Ca2SrTi3O9 (Amm2)

This crystal was modelled from Ba2SrTi3O9 (Pm; itself made from BaTiO3 by substitution) by replacing Ba by Ca.

Method
We optimised the atoms and lattice with plane-wave r2SCAN in VASP, keeping the symmetry. We then ran mBJ (VASP) on the result. For comparison we relaxed it with PBEsol (VASP) and the machine-learned potential SevenNet-0.

Computing times, on virtual CPUs of a shared server
Method | k-points | One run
r2SCAN (VASP) | 6×5×5 | 4.5 min on 6 CPUs
PBEsol (VASP) | 6×5×5 | 4.9 min on 2 CPUs
mBJ (VASP) | 6×5×5 | 21 min on 4 CPUs
SevenNet-0 | n/a | under 1 s on 1 CPU
One run is the wall time to compute the 15-atom cell from scratch, at fixed geometry with those k-points, plus any analysis of its bands, orbitals and charges, which differs between methods.

Structure
data_Ca2SrTi3O9
_symmetry_space_group_name_H-M 'Amm2'
_symmetry_Int_Tables_number 38
_cell_length_a 3.872
_cell_length_b 16.455
_cell_length_c 5.504
_cell_angle_alpha 90
_cell_angle_beta 90
_cell_angle_gamma 90
loop_
_atom_site_label
_atom_site_fract_x
_atom_site_fract_y
_atom_site_fract_z
O1 0 0.08 0.3063
O2 0.5 0 0.0401
O3 0 0.237 0.2451
O4 0.5 0.3304 0.0313
O5 0 0.4096 0.3094
Ti1 0 0 0.0643
Ti2 0 0.3304 0.0566
Sr1 0.5 0 0.5611
Ca1 0.5 0.163 0.0785

Ti has 6 O at 1.86 to 2.04 Å.

Stability
At 0 K, SevenNet-0 finds it unstable against strain.

Properties
Property | r2SCAN | mBJ | PBEsol | SevenNet-0
Band gap (eV) | 2.49 | 3.04 | 2.08 | n/a
Formation energy (eV/atom) | −3.455 | n/a | −3.247 | −3.154
Volume per atom (Å³) | 11.69 | n/a | 11.57 | 12.04
Harmonic-mean electron mass (m_e) | 0.703 | 0.901 | 0.652 | n/a
Harmonic-mean hole mass (m_e) | 1.22 | 1.40 | 1.19 | n/a

In r2SCAN the gap is indirect; the valence edge is mainly O p; the conduction edge is mainly Ti d.